Relaxed structures: Ge3Si3N8

In Ge3Si3N8, one Ge atom in 6 (site 1 of 2) was replaced by Al, Ga or Sb. All runs used one cell of 28 atoms, in which the atoms and the lattice relaxed.

Al substituting for Ge (site 1 of 2) in Ge3Si3N8 (C2), 1 in 6, spin-polarized, relaxed in PBEsol (VASP):
28
Lattice="4.6637 0.0022 4.6338 0.0035 6.6394 -0.0003 -4.7506 -0.0027 4.7202" pbc="T T T"
N -0.959 0.271 1.172
N -1.232 3.092 1.45
Ge 0.592 3.301 1.724
Ge -0.636 6.619 2.957
N 1.203 6.422 3.24
N 3.17 1.786 3.49
N 0.912 3.602 3.498
N -1.537 5.096 3.532
N -1.252 1.488 3.819
N 3.455 4.806 3.768
Si -2.958 1.649 4.144
Si 1.755 4.987 4.115
Ge -0.022 2.559 4.686
Si 2.856 1.675 5.221
Si -1.842 5.006 5.267
N 1.178 1.502 5.546
N -3.544 4.789 5.572
N -1.009 3.59 5.844
N 1.452 5.079 5.814
N -3.25 1.793 5.874
N -1.306 6.425 6.109
Al 0.548 6.614 6.396
Si -2.413 0.768 7.027
Si 2.284 4.104 6.973
Ge -0.67 3.3 7.623
N 1.165 3.098 7.914
N 0.884 0.27 8.191
Ge -0.073 5.893 9.341

Ga substituting for Ge (site 1 of 2) in Ge3Si3N8 (C2), 1 in 6, relaxed in PBEsol (VASP):
28
Lattice="4.6657 0.0037 4.6371 0.0036 6.6424 0.0017 -4.7709 -0.0014 4.7419" pbc="T T T"
N -0.969 0.268 1.183
N -1.23 3.089 1.458
Ge 0.589 3.303 1.728
Si 2.328 0.774 2.316
Ge -0.647 6.625 2.974
N 1.195 6.43 3.251
N 3.179 1.788 3.491
N 0.906 3.609 3.498
N -1.555 5.099 3.544
N -1.26 1.491 3.842
N 3.459 4.809 3.764
Si 1.757 4.99 4.11
Si -2.965 1.657 4.177
Ge -0.031 2.576 4.692
Ge -4.767 5.89 4.743
Si 2.863 1.679 5.225
Si -1.872 5.005 5.279
N 1.183 1.534 5.543
N -3.57 4.784 5.589
N 1.466 5.055 5.812
N -3.268 1.803 5.902
N -1.018 3.601 5.858
N -1.362 6.425 6.127
Ga 0.534 6.617 6.414
Si 2.284 4.093 6.988
Ge -0.679 3.304 7.64
N 1.159 3.096 7.932
N 0.872 0.276 8.251

Sb substituting for Ge (site 1 of 2) in Ge3Si3N8 (C2), 1 in 6, spin-polarized, relaxed in PBEsol (VASP):
28
Lattice="4.7032 -0.0016 4.6456 -0.0135 6.7232 0.0113 -4.8378 0.0177 4.7793" pbc="T T T"
Ge -0.041 5.951 0.053
N -1.018 0.28 1.205
N -1.21 3.098 1.493
Ge 0.587 3.344 1.724
Si 2.274 0.805 2.356
Si -2.372 4.063 2.392
Ge -0.695 6.714 3.029
N 1.163 6.508 3.327
N 3.211 1.811 3.485
N 0.902 3.666 3.481
N -1.617 5.163 3.57
N 3.505 4.866 3.743
N -1.277 1.521 3.903
Si 1.796 5.014 4.069
Si -2.985 1.71 4.25
Ge -0.058 2.689 4.691
Si 2.919 1.731 5.227
Si -1.994 5.061 5.299
N 1.223 1.715 5.559
N -3.675 4.847 5.628
N 1.566 4.962 5.788
N -1.052 3.699 5.885
N -3.337 1.861 5.962
N -1.605 6.514 6.159
Sb 0.493 6.686 6.386
Ge -0.687 3.36 7.675
N 1.161 3.12 7.989
N 0.869 0.298 8.368
